Relaxed structures: KNiF3

One point defect at a time was put into KNiF3: K vacancy; Ni vacancy. The perfect cell has 40 atoms. Its lattice was held, and the atoms relaxed.

A neutral K vacancy in KNiF3 (Pm-3m), 40-atom cell, spin-polarized, relaxed in r2SCAN (VASP):
{"group": "Pm-3m", "cell": {"a": 7.987}, "sites": [["F", "12i", 0, 0.2558, 0.2558], ["F", "12j", 0.2505, 0.2505, 0.5], ["K", "1b", 0.5, 0.5, 0.5], ["K", "3c", 0, 0.5, 0.5], ["K", "3d", 0, 0, 0.5], ["Ni", "8g", 0.2476, 0.2476, 0.2476]]}

A neutral K vacancy in KNiF3 (Pm-3m), 40-atom cell, spin-polarized, relaxed in PBEsol (Quantum ESPRESSO):
{"group": "Pm-3m", "cell": {"a": 7.95}, "sites": [["F", "12i", 0, 0.2557, 0.2557], ["F", "12j", 0.2504, 0.2504, 0.5], ["K", "1b", 0.5, 0.5, 0.5], ["K", "3c", 0, 0.5, 0.5], ["K", "3d", 0, 0, 0.5], ["Ni", "8g", 0.248, 0.248, 0.248]]}

A neutral Ni vacancy in KNiF3 (Pm-3m), 40-atom cell, spin-polarized, relaxed in r2SCAN (VASP):
{"group": "Pm-3m", "cell": {"a": 7.987}, "sites": [["F", "6e", 0, 0, 0.2517], ["F", "6f", 0.2268, 0.5, 0.5], ["F", "12h", 0, 0.2523, 0.5], ["K", "8g", 0.2581, 0.2581, 0.2581], ["Ni", "1a", 0, 0, 0], ["Ni", "3c", 0, 0.5, 0.5], ["Ni", "3d", 0, 0, 0.5]]}

A neutral Ni vacancy in KNiF3 (Pm-3m), 40-atom cell, spin-polarized, relaxed in PBEsol (Quantum ESPRESSO):
{"group": "Pm-3m", "cell": {"a": 7.95}, "sites": [["F", "6e", 0, 0, 0.2511], ["F", "6f", 0.2273, 0.5, 0.5], ["F", "12h", 0, 0.2502, 0.5], ["K", "8g", 0.2595, 0.2595, 0.2595], ["Ni", "1a", 0, 0, 0], ["Ni", "3c", 0, 0.5, 0.5], ["Ni", "3d", 0, 0, 0.5]]}
